Relaxed structures: Rb2SiS3

In Rb2SiS3, one Rb atom in 12 (5-fold site) was replaced by K, Sr or Cs. All runs used one cell of 36 atoms, in which the atoms and the lattice relaxed.

Rb2SiS3 (C2/m), relaxed in r2SCAN:
{"group": "C2/m", "cell": {"a": 13.341, "b": 6.896, "c": 9.615, "beta": 125.44}, "sites": [["Rb", "4i", 0.0808, 0, 0.362], ["Rb", "4i", 0.195, 0.5, 0.8123], ["S", "4g", 0, 0.2654, 0], ["S", "4i", 0.1119, 0.5, 0.3908], ["S", "4i", 0.2126, 0, 0.7781], ["Si", "4i", 0.1154, 0.5, 0.178]]}

Rb2SiS3 (C2/m), relaxed in PBEsol:
{"group": "C2/m", "cell": {"a": 13.262, "b": 6.799, "c": 9.546, "beta": 125.53}, "sites": [["Rb", "4i", 0.0821, 0, 0.3645], ["Rb", "4i", 0.1923, 0.5, 0.8127], ["S", "4g", 0, 0.261, 0], ["S", "4i", 0.1129, 0.5, 0.3936], ["S", "4i", 0.2107, 0, 0.778], ["Si", "4i", 0.1159, 0.5, 0.1783]]}

Rb2SiS3 (C2/m), relaxed in r2SCAN+rVV10:
{"group": "C2/m", "cell": {"a": 13.146, "b": 6.82, "c": 9.482, "beta": 124.98}, "sites": [["Rb", "4i", 0.0809, 0, 0.3615], ["Rb", "4i", 0.1969, 0.5, 0.8133], ["S", "4g", 0, 0.2627, 0], ["S", "4i", 0.1109, 0.5, 0.3941], ["S", "4i", 0.2106, 0, 0.7772], ["Si", "4i", 0.1156, 0.5, 0.1793]]}

Rb2SiS3 (C2/m), relaxed in HISS+SOC:
{"group": "C2/m", "cell": {"a": 13.424, "b": 6.879, "c": 9.655, "beta": 125.89}, "sites": [["Rb", "4i", 0.0808, 0, 0.364], ["Rb", "4i", 0.1914, 0.5, 0.8106], ["S", "4g", 0, 0.2674, 0], ["S", "4i", 0.1135, 0.5, 0.3885], ["S", "4i", 0.2144, 0, 0.7798], ["Si", "4i", 0.1152, 0.5, 0.1763]]}

K substituting for Rb (5-fold site) in Rb2SiS3 (C2/m), 1 in 12, relaxed in r2SCAN:
36
Lattice="-5.5201 0 7.8261 7.7854 0 7.8227 6.6528 10.319 -0.0017" pbc="T T T"
S 2.607 3.345 1.727
Rb -0.939 0 2.855
S 5.982 6.882 3.06
S 1.782 0 4.745
S 1.805 6.886 4.757
Rb 2.058 3.437 4.982
Rb 8.711 6.882 4.98
S 5.183 3.466 6.091
S -1.48 0 6.151
Si 0.581 0 6.435
Rb 4.728 0 6.364
Rb -1.893 3.426 6.355
Si 7.234 3.44 6.43
Si 0.581 6.879 6.431
Rb 4.759 6.893 6.353
S 1.161 1.619 7.814
S 7.753 1.809 7.815
S 7.821 5.042 7.828
S 1.169 5.277 7.829
S 1.1 8.51 7.816
S 7.814 8.7 7.813
Si 1.681 0 9.215
Si 8.34 3.405 9.212
Si 1.687 6.914 9.214
K -2.421 0 9.295
Rb 4.157 3.464 9.295
Rb 10.81 6.855 9.293
S 3.727 0 9.582
S 3.739 6.974 9.551
Rb 0.21 3.441 10.653
Rb 6.863 6.878 10.652
S 0.418 0 10.861
S 7.115 3.437 10.884
S 2.937 3.433 12.582
Rb 3.166 0 12.824
S 6.315 6.853 13.915

K substituting for Rb (5-fold site) in Rb2SiS3 (C2/m), 1 in 12, relaxed in PBEsol:
36
Lattice="-5.492 0 7.7639 7.7385 0 7.7555 6.6152 10.174 -0.0042" pbc="T T T"
S 2.615 3.298 1.713
Rb -0.927 0 2.848
S 5.946 6.787 3.053
S 1.775 0 4.69
S 1.792 6.786 4.695
Rb 2.041 3.386 4.923
Rb 8.656 6.788 4.919
S 5.127 3.419 6.039
S -1.498 0 6.094
Rb 4.669 0 6.31
Rb -1.925 3.377 6.304
Rb 4.69 6.797 6.3
Si 0.569 0 6.381
Si 7.184 3.394 6.371
Si 0.569 6.78 6.375
S 7.708 1.755 7.745
S 1.093 8.42 7.749
S 7.76 8.548 7.749
S 1.145 1.626 7.754
S 7.775 5.002 7.761
S 1.16 5.173 7.765
Si 1.673 0 9.143
Si 8.296 3.358 9.135
Si 1.681 6.816 9.139
K -2.366 0 9.211
Rb 4.165 3.415 9.216
Rb 10.78 6.759 9.212
S 3.726 0 9.5
S 3.738 6.876 9.473
Rb 0.206 3.394 10.585
Rb 6.822 6.78 10.581
S 0.414 0 10.798
S 7.069 3.387 10.812
S 2.916 3.388 12.454
Rb 3.142 0 12.697
S 6.25 6.755 13.799

K substituting for Rb (5-fold site) in Rb2SiS3 (C2/m), 1 in 12, relaxed in r2SCAN+rVV10:
36
Lattice="-5.4096 0 7.7382 7.6993 0 7.7841 6.5544 10.2078 0.023" pbc="T T T"
S 2.597 3.312 1.729
Rb -0.922 0 2.826
S 5.876 6.805 3.084
S 1.798 0 4.676
S 1.829 6.814 4.699
Rb 2.046 3.404 4.952
Rb 8.6 6.804 4.975
S 5.108 3.424 6.049
S -1.46 0 6.093
Rb 4.698 0 6.327
Rb -1.814 3.391 6.301
Rb 4.741 6.816 6.324
Si 0.6 0 6.367
Si 7.156 3.401 6.391
Si 0.601 6.807 6.368
S 1.179 1.62 7.745
S 7.668 1.771 7.781
S 7.732 5.005 7.789
S 1.178 5.203 7.766
S 1.113 8.437 7.758
S 7.734 8.588 7.768
Si 1.687 0 9.148
K -2.394 0 9.212
Rb 4.111 3.428 9.224
Si 8.247 3.371 9.176
Si 1.692 6.837 9.153
Rb 10.665 6.779 9.247
S 3.729 0 9.519
S 3.742 6.896 9.49
Rb 0.252 3.402 10.555
Rb 6.806 6.806 10.578
S 0.419 0 10.788
S 7.02 3.403 10.845
S 2.974 3.394 12.46
Rb 3.163 0 12.73
S 6.253 6.784 13.81

K substituting for Rb (5-fold site) in Rb2SiS3 (C2/m), 1 in 12, relaxed in HISS+SOC:
36
Lattice="-5.5839 0 7.8373 7.8078 0 7.7863 6.6959 10.2943 -0.0255" pbc="T T T"
S 2.602 3.338 1.703
Rb -0.959 0 2.868
S 6.044 6.87 3.012
S 1.747 0 4.764
S 1.761 6.865 4.763
Rb 8.76 6.87 4.928
Rb 2.064 3.424 4.954
S 5.208 3.462 6.081
S -1.495 0 6.154
Rb 4.712 0 6.327
Rb -1.969 3.416 6.34
Rb 4.727 6.878 6.314
Si 0.554 0 6.443
Si 7.249 3.435 6.408
Si 0.553 6.859 6.434
S 1.13 1.601 7.81
S 7.778 1.819 7.773
S 7.845 5.016 7.791
S 1.149 5.278 7.817
S 1.082 8.475 7.799
S 7.826 8.693 7.784
Si 1.666 0 9.191
Si 8.369 3.396 9.157
Si 1.673 6.898 9.183
K -2.417 0 9.292
Rb 4.183 3.455 9.285
Rb 10.878 6.839 9.259
S 3.702 0 9.544
S 3.714 6.957 9.514
Rb 6.854 6.859 10.633
Rb 0.158 3.436 10.659
S 0.423 0 10.837
S 7.156 3.425 10.824
S 2.873 3.429 12.574
Rb 3.156 0 12.783
S 6.32 6.832 13.893

Sr substituting for Rb (5-fold site) in Rb2SiS3 (C2/m), 1 in 12, relaxed in r2SCAN:
36
Lattice="-5.3716 0 7.805 7.7442 0 7.9186 6.5579 10.237 0.0568" pbc="T T T"
S 2.702 3.058 1.8
Rb -1.148 0 2.908
S 5.992 6.849 3.173
S 1.64 0 4.651
S 1.93 6.871 4.778
Rb 2.147 3.427 5.021
Rb 8.705 6.81 5.078
S -1.584 0 6.243
S 5.245 3.395 6.194
Si 0.515 0 6.393
Rb -1.76 3.463 6.377
Rb 4.798 6.774 6.434
Rb 4.53 0 6.454
Si 0.746 6.875 6.494
Si 7.304 3.362 6.551
S 1.133 1.633 7.74
S 7.691 8.604 7.797
S 1.409 5.293 7.909
S 1.233 8.568 7.922
S 7.791 1.669 7.978
S 7.967 4.944 7.966
Sr -2.528 0 9.153
Si 1.547 0 9.156
Si 1.825 6.973 9.294
Si 8.383 3.264 9.351
Rb 4.266 3.48 9.38
Rb 10.824 6.757 9.437
S 3.554 0 9.677
S 3.889 7.179 9.661
S 0.14 0 10.709
Rb 0.403 3.456 10.721
Rb 6.961 6.781 10.778
S 7.178 3.388 11.035
S 3.116 3.366 12.64
Rb 2.984 0 12.854
S 6.431 6.842 14.056

Sr substituting for Rb (5-fold site) in Rb2SiS3 (C2/m), 1 in 12, relaxed in PBEsol:
36
Lattice="-5.3344 0 7.7451 7.6812 0 7.8513 6.5078 10.0897 0.0531" pbc="T T T"
S 2.712 3.014 1.793
Rb -1.127 0 2.888
S 5.939 6.752 3.165
S 1.637 0 4.592
S 1.92 6.767 4.717
Rb 2.124 3.369 4.968
Rb 8.631 6.72 5.021
S 5.185 3.34 6.149
S -1.607 0 6.171
Si 0.495 0 6.33
Rb -1.779 3.411 6.333
Rb 4.459 0 6.404
Rb 4.729 6.678 6.386
Si 0.743 6.778 6.443
Si 7.251 3.312 6.496
S 1.101 1.64 7.674
S 7.609 8.449 7.727
S 1.406 5.186 7.849
S 7.747 1.615 7.91
S 7.913 4.903 7.903
S 1.239 8.475 7.857
Sr -2.505 0 9.058
Si 1.521 0 9.082
Si 1.818 6.869 9.226
Si 8.326 3.221 9.279
Rb 4.251 3.431 9.304
Rb 10.759 6.659 9.357
S 3.537 0 9.592
S 3.885 7.076 9.592
S 0.113 0 10.639
Rb 0.397 3.405 10.66
Rb 6.905 6.684 10.713
S 7.112 3.338 10.963
S 3.093 3.323 12.515
Rb 2.946 0 12.724
S 6.358 6.75 13.947

Sr substituting for Rb (5-fold site) in Rb2SiS3 (C2/m), 1 in 12, relaxed in r2SCAN+rVV10:
36
Lattice="-5.2758 0 7.7157 7.674 0 7.8749 6.4749 10.1266 0.0796" pbc="T T T"
S 2.694 3.056 1.796
Rb -1.144 0 2.891
S 5.904 6.764 3.201
S 1.656 0 4.577
S 1.959 6.8 4.722
Rb 2.143 3.396 4.987
Rb 8.618 6.73 5.066
S 5.187 3.345 6.14
S -1.57 0 6.175
Si 0.527 0 6.318
Rb -1.69 3.433 6.325
Rb 4.502 0 6.401
Rb 4.785 6.694 6.405
Si 0.766 6.801 6.428
Si 7.241 3.326 6.508
S 1.145 1.632 7.664
S 7.62 8.495 7.744
S 1.404 5.21 7.839
S 7.718 1.643 7.95
S 7.879 4.916 7.919
S 1.243 8.484 7.87
Sr -2.5 0 9.087
Si 1.555 0 9.082
Si 1.83 6.881 9.233
Si 8.305 3.245 9.312
Rb 4.242 3.448 9.302
Rb 10.717 6.678 9.381
S 3.56 0 9.598
S 3.893 7.071 9.591
S 0.154 0 10.638
Rb 0.45 3.408 10.617
Rb 6.925 6.718 10.696
S 7.103 3.363 10.996
S 3.158 3.327 12.517
Rb 2.977 0 12.753
S 6.386 6.782 13.936

Cs substituting for Rb (5-fold site) in Rb2SiS3 (C2/m), 1 in 12, relaxed in r2SCAN:
36
Lattice="-5.6001 0 7.8887 7.792 0 7.81 6.696 10.3793 -0.0393" pbc="T T T"
S 2.587 3.561 1.732
Rb -0.902 0 2.823
S 6.006 6.919 3.022
S 1.823 0 4.831
S 1.771 6.907 4.785
Rb 2.03 3.459 5.006
Rb 8.726 6.92 4.967
S -1.481 0 6.046
S 5.18 3.441 6.071
Rb 4.818 0 6.352
Rb -1.949 3.476 6.395
Si 7.232 3.466 6.411
Rb 4.747 6.903 6.355
Si 0.554 0 6.468
Si 0.536 6.913 6.45
S 7.811 1.862 7.809
S 7.746 5.098 7.801
S 1.05 5.281 7.84
S 1.115 8.517 7.848
S 7.752 8.764 7.843
S 1.056 1.616 7.882
Si 8.33 3.498 9.2
Si 1.634 6.882 9.24
Cs -2.582 0 9.343
Si 1.658 0 9.26
Rb 4.129 3.427 9.294
Rb 10.825 6.952 9.254
S 3.719 0 9.55
S 3.683 6.818 9.581
Rb 0.144 3.465 10.705
Rb 6.84 6.914 10.665
S 7.102 3.46 10.871
S 0.485 0 10.967
S 2.867 3.473 12.634
Rb 3.183 0 12.844
S 6.276 6.938 13.92

Cs substituting for Rb (5-fold site) in Rb2SiS3 (C2/m), 1 in 12, relaxed in PBEsol:
36
Lattice="-5.5627 0 7.8185 7.7431 0 7.7426 6.6529 10.2287 -0.0379" pbc="T T T"
S 2.599 3.506 1.72
Rb -0.902 0 2.817
S 5.968 6.818 3.021
S 1.768 6.81 4.722
S 1.805 0 4.755
Rb 2.018 3.411 4.944
Rb 8.671 6.818 4.906
S -1.502 0 5.996
S 5.127 3.389 6.019
Rb 4.741 0 6.295
Rb -1.967 3.426 6.341
Rb 4.686 6.803 6.303
Si 0.54 0 6.404
Si 7.186 3.412 6.355
Si 0.533 6.816 6.393
S 7.766 1.802 7.745
S 7.702 5.052 7.735
S 1.05 1.623 7.807
S 1.049 5.177 7.773
S 1.113 8.427 7.783
S 7.703 8.606 7.769
Si 8.287 3.445 9.126
Si 1.648 0 9.177
Rb 4.144 3.379 9.212
Si 1.634 6.784 9.164
Rb 10.797 6.85 9.174
Cs -2.542 0 9.259
S 3.714 0 9.469
S 3.689 6.722 9.5
Rb 0.151 3.413 10.629
Rb 6.804 6.816 10.591
S 7.058 3.411 10.802
S 0.468 0 10.885
S 2.858 3.419 12.503
Rb 3.154 0 12.712
S 6.218 6.84 13.8

Cs substituting for Rb (5-fold site) in Rb2SiS3 (C2/m), 1 in 12, relaxed in r2SCAN+rVV10:
36
Lattice="-5.4885 0 7.7975 7.7069 0 7.7696 6.5977 10.266 -0.014" pbc="T T T"
S 2.576 3.521 1.734
Rb -0.866 0 2.782
S 5.897 6.846 3.043
S 1.789 6.83 4.718
S 1.853 0 4.774
Rb 2.014 3.419 4.977
Rb 8.612 6.847 4.963
S -1.451 0 5.972
S 5.102 3.408 6.031
Rb 4.803 0 6.324
Rb -1.879 3.434 6.333
Rb 4.719 6.832 6.319
Si 0.579 0 6.404
Si 7.152 3.43 6.368
Si 0.554 6.836 6.382
S 1.068 1.616 7.821
S 7.726 1.824 7.764
S 7.663 5.061 7.76
S 1.065 5.205 7.774
S 1.128 8.442 7.778
S 7.666 8.65 7.807
Cs -2.514 0 9.239
Si 1.667 0 9.199
Rb 4.074 3.389 9.223
Si 8.236 3.458 9.159
Si 1.639 6.808 9.173
Rb 10.672 6.877 9.209
S 3.725 0 9.489
S 3.685 6.745 9.518
Rb 0.177 3.428 10.604
Rb 6.775 6.838 10.59
S 7.006 3.42 10.826
S 0.493 0 10.904
S 2.898 3.436 12.502
Rb 3.187 0 12.751
S 6.211 6.858 13.814

Cs substituting for Rb (5-fold site) in Rb2SiS3 (C2/m), 1 in 12, relaxed in HISS+SOC:
36
Lattice="-5.6584 0 7.8992 7.8103 0 7.7758 6.7344 10.3517 -0.0617" pbc="T T T"
S 2.585 3.552 1.708
Rb -0.942 0 2.847
S 6.068 6.895 2.981
S 1.771 0 4.826
S 1.736 6.893 4.798
Rb 8.775 6.896 4.913
Rb 2.041 3.456 4.975
S -1.503 0 6.07
S 5.207 3.425 6.059
Rb 4.768 0 6.316
Rb 4.722 6.881 6.324
Rb -2.012 3.47 6.386
Si 7.248 3.452 6.395
Si 0.525 0 6.468
Si 0.514 6.899 6.457
S 7.831 1.869 7.782
S 7.765 5.069 7.767
S 1.031 5.282 7.828
S 1.096 8.483 7.844
S 7.781 8.754 7.799
S 1.046 1.598 7.861
Si 1.642 0 9.225
Si 8.356 3.489 9.152
Si 1.621 6.862 9.214
Rb 10.9 6.932 9.218
Rb 4.165 3.419 9.28
Cs -2.621 0 9.361
S 3.69 0 9.518
S 3.661 6.8 9.545
Rb 6.838 6.9 10.647
Rb 0.104 3.451 10.709
S 7.143 3.457 10.819
S 0.473 0 10.921
S 2.812 3.458 12.636
Rb 3.161 0 12.802
S 6.283 6.926 13.897
